Sb4SeS3I4 (Pm)

Sb4SeS3I4 was built from SbSeI (Pnma) by replacing 75% of the Se by S in an ordered pattern.

How was it computed?
PBE+D3(BJ): plane-wave DFT (VASP), gave the structure
SevenNet-0+D3(BJ): machine-learned potential, relaxed for itself

Computing times, on virtual CPUs of a shared server
Method | k-points | One run
PBE+D3(BJ) (VASP) | 3×6×3 | 2.8 min on 1 CPU
SevenNet-0+D3(BJ) | n/a | under 1 s on 1 CPU
One run is the wall time to compute the 12-atom cell from scratch, at fixed geometry with those k-points, plus any analysis of its bands, orbitals and charges, which differs between methods.

Spin-orbit coupling is left out of the properties listed below, though the crystal holds I. The formation energy's elemental references include the I2 molecule and the S8 molecule. In PBE+D3(BJ), the conduction edge lies off the points of symmetry and was only roughly located, which at times puts the electron mass 10% or more off.

Where are the atoms?
Monoclinic, Pm (No. 6), with a = 8.491 Å, b = 4.069 Å, c = 10.180 Å, β = 90.6°
S 1a (0.844, 0, 0.9520), 1b (0.158, 1/2, 0.0501), 1b (0.657, 1/2, 0.4533)
Se 1a (0.329, 0, 0.5505)
Sb 1a (0.628, 0, 0.6250), 1a (0.125, 0, 0.8800), 1b (0.378, 1/2, 0.3679), 1b (0.875, 1/2, 0.1227)
I 1a (0.007, 0, 0.3278), 1b (0.986, 1/2, 0.6751), 1a (0.518, 0, 0.1664), 1b (0.494, 1/2, 0.8293)

What does the calculation predict?
Band gap (eV): PBE+D3(BJ) gives 1.41
Formation energy (eV/atom): PBE+D3(BJ) gives −0.524, SevenNet-0+D3(BJ) gives −0.543
Volume per atom (Å³): PBE+D3(BJ) gives 29.31, SevenNet-0+D3(BJ) gives 29.53
Bulk modulus (GPa): SevenNet-0+D3(BJ) gives 21
Harmonic-mean electron mass (m_e): PBE+D3(BJ) gives 0.413

In PBE+D3(BJ) the gap is indirect; the valence edge is mainly I p and Se p; the conduction edge is mainly Sb p.

What is known of its stability?
At 0 K, SevenNet-0+D3(BJ) finds no imaginary vibration in a supercell of 24 atoms.